La2PSe (P4/mmm)

La2PSe was derived from La2AsSe (P4/mmm) by replacing As by P.

How was it computed?
Structure relaxed by r2SCAN in our DFT code. Relaxed separately: PBEsol (our DFT code).

Computing times, on virtual CPUs of a shared AMD EPYC server
Method | k-points | One run
r2SCAN (our DFT code) | 9×9×6 | 24 s on 1 CPU
PBEsol (our DFT code) | 9×9×6 | 22 s on 1 CPU
r2SCAN+D3(BJ) (GPAW) | 9×9×6 | not given
HSE06 (our DFT code) | 7×7×5 | 49 s on 2 CPUs
One run is the wall time to compute the 4-atom cell from scratch, at fixed geometry with those k-points, plus any analysis of its bands, orbitals and charges, which differs between methods.

The formation energy's elemental references include orthorhombic P. The plasma energy is the unscreened one, from the bands' slopes on the Fermi surface, which was sampled on a fine grid of its own, and not on the k-mesh. It is not the plasmon's energy, which is shifted by transitions between bands. Among metals that have been measured, Drude fits to optical data mostly come within 10% of such values for simple and noble metals. They are up to about 40% lower for transition metals and their compounds, and lower still for strongly correlated ones. The mean over directions is a root mean square. The resistivity is only the part that phonons cause in a perfect, ordered crystal, by the Boltzmann equation with harmonic phonons and no thermal expansion. In tests, half of 74 compounds measured 1.1 to 2 times r2SCAN's value, or 1.2 to 2.1 times PBEsol's, in part from their defects. A quarter measured more, carbides often several times as much, and a few about a third less than was computed. The mean over directions is the inverse of the mean conductivity, and is near a polycrystal's value.

Where are the atoms?
The crystal is tetragonal (P4/mmm). Its primitive cell in extended XYZ format, in Å:
4
Lattice="4.3024 0 0 0 4.3024 0 0 0 6.0673" pbc="T T T"
P 0 0 3.034
Se 2.151 2.151 0
La 0 0 0
La 2.151 2.151 3.034

What does the calculation predict?
Formation energy (eV/atom): r2SCAN gives −2.095, PBEsol gives −1.847
Volume per atom (Å³): r2SCAN gives 28.08, PBEsol gives 26.90
Resistivity from phonons at 300 K (mean over directions), in μΩ cm: r2SCAN gives 19.4, PBEsol gives 18.0
Drude plasma energy (mean over directions), in eV: r2SCAN gives 4.18, PBEsol gives 4.18

It has no band gap in r2SCAN. It has none in HSE06 either.

What is known of its stability?
At 0 K, r2SCAN finds no imaginary vibration in a supercell of 72 atoms.